Relaxed structures: YCuSnS3

In YCuSnS3, a fraction x of the Y atoms was replaced by In. Every composition used one cell of 12 atoms with 2 of these sites, and the atoms and the lattice relaxed.

YCuSnS3 (Ama2), relaxed in optB88-vdW (VASP):
{"group": "Ama2", "cell": {"a": 10.222, "b": 12.862, "c": 3.964}, "sites": [["Cu", "4b", 0.25, 0.0301, 0.4655], ["S", "4b", 0.25, 0.4219, 0.4852], ["S", "8c", 0.0663, 0.1381, 0.4992], ["Sn", "4b", 0.25, 0.2451, 0.875], ["Y", "4a", 0, 0, 0.9969]]}

YInCu2Sn2S6 (C2), relaxed in PBEsol (GPAW):
{"group": "C2", "cell": {"a": 12.367, "b": 3.877, "c": 10.161, "beta": 91.39}, "sites": [["Cu", "4c", 0.0332, 0.5344, 0.741], ["In", "2a", 0, 0.0055, 0], ["S", "4c", 0.077, 0.0209, 0.2493], ["S", "4c", 0.1331, 0.4933, 0.9399], ["S", "4c", 0.1444, 0.5058, 0.5665], ["Sn", "4c", 0.2452, 0.1183, 0.7566], ["Y", "2b", 0, 0.0068, 0.5]]}

YInCu2Sn2S6 (C2), relaxed in optB88-vdW (VASP):
{"group": "C2", "cell": {"a": 12.584, "b": 3.948, "c": 10.325, "beta": 91.58}, "sites": [["Cu", "4c", 0.0364, 0.5423, 0.7415], ["In", "2a", 0, 0.0058, 0], ["S", "4c", 0.0768, 0.0197, 0.2503], ["S", "4c", 0.1326, 0.4905, 0.9414], ["S", "4c", 0.1427, 0.4989, 0.5657], ["Sn", "4c", 0.2473, 0.1237, 0.7573], ["Y", "2b", 0, 0.0018, 0.5]]}

InCuSnS3 (Ama2), relaxed in PBEsol (GPAW):
{"group": "Ama2", "cell": {"a": 10.262, "b": 12.003, "c": 3.865}, "sites": [["Cu", "4b", 0.25, 0.0531, 0.4201], ["In", "4a", 0, 0, 0.0092], ["S", "4b", 0.25, 0.4248, 0.4615], ["S", "8c", 0.0558, 0.1392, 0.5223], ["Sn", "4b", 0.25, 0.2506, 0.8855]]}
